Relaxed structures: ScGa3

In ScGa3, every Ga atom was replaced by Al, Pd or In. Each began in the structure of ScGa3, and the atoms and the lattice relaxed within its symmetry.

ScIn3 (Pm-3m), relaxed in LDA (VASP):
{"group": "Pm-3m", "cell": {"a": 4.401}, "sites": [["In", "3c", 0, 0.5, 0.5], ["Sc", "1a", 0, 0, 0]]}

ScAl3 (Pm-3m), held on the lattice of ScGa3, relaxed in LDA (VASP):
{"group": "Pm-3m", "cell": {"a": 3.999}, "sites": [["Al", "3c", 0, 0.5, 0.5], ["Sc", "1a", 0, 0, 0]]}
